Relaxed structures: In2TeSe

In In2TeSe, every In atom was replaced by Al or Ga. Each began in the structure of In2TeSe, and the atoms and the lattice relaxed within its symmetry.

In2TeSe (P4/mmm), unstable to distortion according to a learned potential, relaxed in r2SCAN (VASP):
{"group": "P4/mmm", "cell": {"a": 3.706, "c": 7.618}, "sites": [["In", "2g", 0, 0, 0.2305], ["Se", "1c", 0.5, 0.5, 0], ["Te", "1d", 0.5, 0.5, 0.5]]}

In2TeSe (P4/mmm), unstable to distortion according to a learned potential, relaxed in PBEsol (ABINIT):
{"group": "P4/mmm", "cell": {"a": 3.62, "c": 7.653}, "sites": [["In", "2g", 0, 0, 0.2248], ["Se", "1c", 0.5, 0.5, 0], ["Te", "1d", 0.5, 0.5, 0.5]]}

In2TeSe (P4/mmm), unstable to distortion according to a learned potential, relaxed in TPSS (VASP):
{"group": "P4/mmm", "cell": {"a": 3.68, "c": 7.709}, "sites": [["In", "2g", 0, 0, 0.2263], ["Se", "1c", 0.5, 0.5, 0], ["Te", "1d", 0.5, 0.5, 0.5]]}

In2TeSe (P4/mmm), unstable to distortion according to a learned potential, relaxed in LDA (SIESTA):
{"group": "P4/mmm", "cell": {"a": 3.627, "c": 7.606}, "sites": [["In", "2g", 0, 0, 0.2257], ["Se", "1c", 0.5, 0.5, 0], ["Te", "1d", 0.5, 0.5, 0.5]]}

Al2TeSe (P4/mmm), unstable to distortion according to a learned potential, relaxed in PBEsol (ABINIT):
{"group": "P4/mmm", "cell": {"a": 3.414, "c": 6.944}, "sites": [["Al", "2g", 0, 0, 0.2269], ["Se", "1c", 0.5, 0.5, 0], ["Te", "1d", 0.5, 0.5, 0.5]]}

Al2TeSe (P4/mmm), unstable to distortion according to a learned potential, relaxed in TPSS (VASP):
{"group": "P4/mmm", "cell": {"a": 3.449, "c": 6.995}, "sites": [["Al", "2g", 0, 0, 0.2292], ["Se", "1c", 0.5, 0.5, 0], ["Te", "1d", 0.5, 0.5, 0.5]]}

Al2TeSe (P4/mmm), unstable to distortion according to a learned potential, relaxed in LDA (SIESTA):
{"group": "P4/mmm", "cell": {"a": 3.442, "c": 6.999}, "sites": [["Al", "2g", 0, 0, 0.2284], ["Se", "1c", 0.5, 0.5, 0], ["Te", "1d", 0.5, 0.5, 0.5]]}

Ga2TeSe (P4/mmm), unstable to distortion according to a learned potential, relaxed in PBEsol (ABINIT):
{"group": "P4/mmm", "cell": {"a": 3.438, "c": 7.342}, "sites": [["Ga", "2g", 0, 0, 0.2119], ["Se", "1c", 0.5, 0.5, 0], ["Te", "1d", 0.5, 0.5, 0.5]]}

Ga2TeSe (P4/mmm), unstable to distortion according to a learned potential, relaxed in TPSS (VASP):
{"group": "P4/mmm", "cell": {"a": 3.49, "c": 7.491}, "sites": [["Ga", "2g", 0, 0, 0.21], ["Se", "1c", 0.5, 0.5, 0], ["Te", "1d", 0.5, 0.5, 0.5]]}

Ga2TeSe (P4/mmm), unstable to distortion according to a learned potential, relaxed in LDA (SIESTA):
{"group": "P4/mmm", "cell": {"a": 3.453, "c": 7.357}, "sites": [["Ga", "2g", 0, 0, 0.213], ["Se", "1c", 0.5, 0.5, 0], ["Te", "1d", 0.5, 0.5, 0.5]]}

Al2TeSe (P4/mmm), held on the lattice of In2TeSe, relaxed in r2SCAN (VASP):
{"group": "P4/mmm", "cell": {"a": 3.706, "c": 7.618}, "sites": [["Al", "2g", 0, 0, 0.2151], ["Se", "1c", 0.5, 0.5, 0], ["Te", "1d", 0.5, 0.5, 0.5]]}

Al2TeSe (P4/mmm), held on the lattice of In2TeSe, relaxed in PBEsol (ABINIT):
{"group": "P4/mmm", "cell": {"a": 3.619, "c": 7.659}, "sites": [["Al", "2g", 0, 0, 0.2095], ["Se", "1c", 0.5, 0.5, 0], ["Te", "1d", 0.5, 0.5, 0.5]]}

Al2TeSe (P4/mmm), held on the lattice of In2TeSe, relaxed in TPSS (VASP):
{"group": "P4/mmm", "cell": {"a": 3.68, "c": 7.708}, "sites": [["Al", "2g", 0, 0, 0.2104], ["Se", "1c", 0.5, 0.5, 0], ["Te", "1d", 0.5, 0.5, 0.5]]}

Al2TeSe (P4/mmm), held on the lattice of In2TeSe, relaxed in LDA (SIESTA):
{"group": "P4/mmm", "cell": {"a": 3.628, "c": 7.605}, "sites": [["Al", "2g", 0, 0, 0.2145], ["Se", "1c", 0.5, 0.5, 0], ["Te", "1d", 0.5, 0.5, 0.5]]}
